Computed properties of MgSc3O (Cmmm)

This crystal was built from MgSc3O (Pm-3m; itself a constructed crystal) by relaxing it anew from a structure of space group Cmmm.

Method
r2SCAN: meta-GGA DFT (VASP), gave the structure
PBEsol: plane-wave DFT (GPAW), relaxed for itself
SevenNet-0: machine-learned potential, relaxed for itself
optB86b-vdW: plane-wave DFT (VASP), at the r2SCAN geometry

Computing times, on virtual CPUs of a shared Intel Xeon server
Method | k-points | One run
r2SCAN (VASP) | 6×6×7 | not given
r2SCAN (GPAW) | 6×6×7 | 43 min on 8 CPUs
PBEsol (GPAW) | 6×6×7 | 8.3 min on 8 CPUs
optB86b-vdW (VASP) | 6×6×7 | not given
revTPSS (VASP) | 6×6×7 | not given
SevenNet-0 | n/a | under 1 s on 1 CPU
One run is the wall time to compute the 10-atom cell from scratch, at fixed geometry with those k-points, plus any analysis of its bands, orbitals and charges, which differs between methods.

The density of states is a broadened average over interpolated bands, and can be 20% or more from the value at the Fermi level itself.

Structure
The crystal is orthorhombic (Cmmm). Its primitive cell in extended XYZ format, in Å:
10
Lattice="3.2052 -6.4162 0 3.2052 6.4162 0 0 0 4.4595" pbc="T T T"
O 3.205 -4.717 0
O 3.205 4.717 0
Mg 3.205 -1.54 2.23
Mg 3.205 1.54 2.23
Sc 1.603 3.208 0
Sc 1.603 -3.208 0
Sc 1.498 0 0
Sc 4.912 0 0
Sc 3.205 -4.748 2.23
Sc 3.205 4.748 2.23

Stability
At 0 K, SevenNet-0 finds it unstable, with imaginary vibration in a supercell of 80 atoms (down to 32i cm⁻¹). In r2SCAN another structure, of space group Pm-3m, lies 19 meV/atom lower.

Properties
Property | r2SCAN | PBEsol | SevenNet-0 | optB86b-vdW
Formation energy (eV/atom) | −1.336 | −1.287 | −1.312 | n/a
Volume per atom (Å³) | 18.34 | 17.77 | 17.52 | n/a
Bulk modulus (GPa) | n/a | n/a | 76 | n/a
Density of states at E_F (states/eV per atom) | 0.57 | 0.63 | n/a | 0.63

It has no band gap in r2SCAN, and the states at the Fermi level are mainly Sc d.